Relaxed structures: La3ZnAl3Si2

Films of La3ZnAl3Si2 with (10-10) faces were cut to different thicknesses. Each has the bulk's composition, and bare surfaces. Indices refer to the conventional cell of the ordered crystal (P-62m). The in-plane lattice was held at the bulk's, and all atoms relaxed.

La3ZnAl3Si2 (P-62m), relaxed in PBEsol:
{"group": "P-62m", "cell": {"a": 7.203, "c": 4.353}, "sites": [["Al", "3g", 0, 0.2382, 0.5], ["La", "3f", 0, 0.5942, 0], ["Si", "2d", "1/3", "2/3", 0.5], ["Zn", "1a", 0, 0, 0]]}

The (10-10) surface of La3ZnAl3Si2 (P-62m), 6.2 Å film, relaxed in r2SCAN:
9
Lattice="7.2999 0 0 0 4.3916 0 0 0 18.0635" pbc="T T F"
La 5.164 0 6.411
Si 7.123 2.196 7.007
Al 2.801 2.196 7.642
La 0.738 0 9.032
Zn 3.721 0 9.032
Al 5.514 2.196 9.032
Al 2.801 2.196 10.421
Si 7.123 2.196 11.057
La 5.164 0 11.652

The (10-10) surface of La3ZnAl3Si2 (P-62m), 6.2 Å film, relaxed in PBEsol:
9
Lattice="7.2025 0 0 0 4.3532 0 0 0 18.0635" pbc="T T F"
La 5.105 0 6.457
Si 7.07 2.177 7.01
Al 2.716 2.177 7.635
La 0.723 0 9.032
Zn 3.669 0 9.032
Al 5.441 2.177 9.032
Al 2.716 2.177 10.429
Si 7.07 2.177 11.053
La 5.105 0 11.607

The (10-10) surface of La3ZnAl3Si2 (P-62m), 12.5 Å film, relaxed in r2SCAN:
18
Lattice="7.2999 0 0 0 4.3916 0 0 0 24.3009" pbc="T T F"
La 5.046 0 6.432
Si 7.016 2.196 6.98
Al 2.806 2.196 7.685
La 0.729 0 8.898
Al 5.467 2.196 9.029
Zn 3.702 0 9.081
Al 2.817 2.196 10.471
Si 0.043 2.196 11.084
La 5.223 0 11.61
La 1.573 0 12.691
Si 3.693 2.196 13.217
Al 6.467 2.196 13.83
Zn 0.052 0 15.22
Al 1.817 2.196 15.272
La 4.379 0 15.403
Al 6.456 2.196 16.616
Si 3.366 2.196 17.321
La 1.396 0 17.869

The (10-10) surface of La3ZnAl3Si2 (P-62m), 12.5 Å film, relaxed in PBEsol:
18
Lattice="7.2025 0 0 0 4.3532 0 0 0 24.3009" pbc="T T F"
La 5.02 0 6.498
Si 6.994 2.177 7.034
Al 2.712 2.177 7.698
La 0.709 0 8.979
Zn 3.645 0 9.087
Al 5.398 2.177 9.061
Al 2.758 2.177 10.517
Si 0.04 2.177 11.112
La 5.135 0 11.594
La 1.534 0 12.706
Si 3.641 2.177 13.189
Al 6.359 2.177 13.784
Zn 0.044 0 15.214
Al 1.796 2.177 15.24
La 4.31 0 15.322
Al 6.313 2.177 16.603
Si 3.393 2.177 17.267
La 1.419 0 17.803

The (10-10) surface of La3ZnAl3Si2 (P-62m), 18.7 Å film, relaxed in r2SCAN:
27
Lattice="7.2999 0 0 0 4.3916 0 0 0 30.5384" pbc="T T F"
La 5.018 0 6.385
Si 6.985 2.196 6.93
Al 2.78 2.196 7.648
La 0.699 0 8.852
Zn 3.662 0 9.03
Al 5.441 2.196 8.977
Al 2.766 2.196 10.437
Si 0.029 2.196 11.048
La 5.189 0 11.545
La 1.539 0 12.694
Si 3.704 2.196 13.175
Al 6.524 2.196 13.79
Zn 0.07 0 15.269
La 4.397 0 15.269
Al 1.765 2.196 15.269
Al 6.524 2.196 16.748
Si 3.704 2.196 17.363
La 1.539 0 17.844
La 5.189 0 18.993
Si 0.029 2.196 19.49
Al 2.766 2.196 20.101
Zn 3.662 0 21.508
Al 5.441 2.196 21.561
La 0.699 0 21.686
Al 2.78 2.196 22.891
Si 6.985 2.196 23.608
La 5.018 0 24.153

The (10-10) surface of La3ZnAl3Si2 (P-62m), 18.7 Å film, relaxed in PBEsol:
27
Lattice="7.2025 0 0 0 4.3532 0 0 0 30.5384" pbc="T T F"
La 4.997 0 6.494
Si 6.968 2.177 7.029
Al 2.69 2.177 7.701
La 0.684 0 8.974
Zn 3.614 0 9.082
Al 5.376 2.177 9.053
Al 2.721 2.177 10.52
Si 0.019 2.177 11.112
La 5.106 0 11.583
La 1.512 0 12.732
Si 3.654 2.177 13.2
Al 6.408 2.177 13.779
Zn 0.054 0 15.269
La 4.322 0 15.269
Al 1.758 2.177 15.269
Al 6.408 2.177 16.759
Si 3.654 2.177 17.339
La 1.512 0 17.806
La 5.106 0 18.955
Si 0.019 2.177 19.426
Al 2.721 2.177 20.019
Zn 3.614 0 21.457
Al 5.376 2.177 21.485
La 0.684 0 21.564
Al 2.69 2.177 22.838
Si 6.968 2.177 23.509
La 4.997 0 24.044
